Computed properties of IrPd5Si3 (I-4m2)

This crystal was derived from CoPt5Si3 (F222; itself made from Pt2Si by substitution) by replacing Pt by Pd, then replacing Co by Ir.

How was it computed?
The DFT code relaxed the cell in r2SCAN, with the DFT code's soft PAW datasets, plane waves to 500 eV, Gaussian smearing of 0.1 eV. A copy was also relaxed with the hybrid HSE06, PBEsol and the machine-learned potential PET-OMat-S.

Computing times, on virtual CPUs of a shared AMD EPYC server
Method | k-points | One run
r2SCAN | 9×9×9 | 2.3 min on 1 CPU
PBEsol | 9×9×9 | 78 s on 1 CPU
r2SCAN+rVV10 | 9×9×9 | 76 s on 1 CPU
HSE06 | 9×9×9 | 68 s on 16 CPUs
HISS | 9×9×9 | 98 s on 16 CPUs
PET-OMat-S | n/a | under 1 s on 1 CPU
One run is the wall time to compute the 9-atom cell from scratch, at fixed geometry with those k-points, plus any analysis of its bands, orbitals and charges, which differs between methods.

HSE06 tends to make a metal's bands too wide and its moments too large, so a GGA is often nearer to measurement. The density of states is a broadened average over interpolated bands, and can be 20% or more from the value at the Fermi level itself.

Where are the atoms?
data_IrPd5Si3
_symmetry_space_group_name_H-M 'I-4m2'
_symmetry_Int_Tables_number 119
_cell_length_a 4.008
_cell_length_b 4.008
_cell_length_c 16.965
_cell_angle_alpha 90
_cell_angle_beta 90
_cell_angle_gamma 90
loop_
_atom_site_label
_atom_site_fract_x
_atom_site_fract_y
_atom_site_fract_z
Si1 0 0 0
Si2 0 0 0.3289
Ir1 0.5 0 0.25
Pd1 0.5 0 0.0833
Pd2 0 0.5 0.0831
Pd3 0 0.5 0.25

What does the calculation predict?
Property | r2SCAN | HSE06 | PBEsol | PET-OMat-S
Formation energy (eV/atom) | −0.661 | −0.783 | −0.679 | −0.652
Volume per atom (Å³) | 15.14 | 15.03 | 14.93 | 15.49
Bulk modulus (GPa) | 190 | 190 | 197 | 165
Density of states at E_F (states/eV per atom) | 0.31 | 0.25 | 0.32 | n/a
Shear modulus (GPa) | 60 | 67 | 63 | 56
Debye temperature from elasticity (K) | 334 | 351 | 341 | 323

It has no band gap in r2SCAN. It has none in HSE06 or HISS either.

What is known of its stability?
At 0 K, PBEsol finds no imaginary vibration at the zone centre.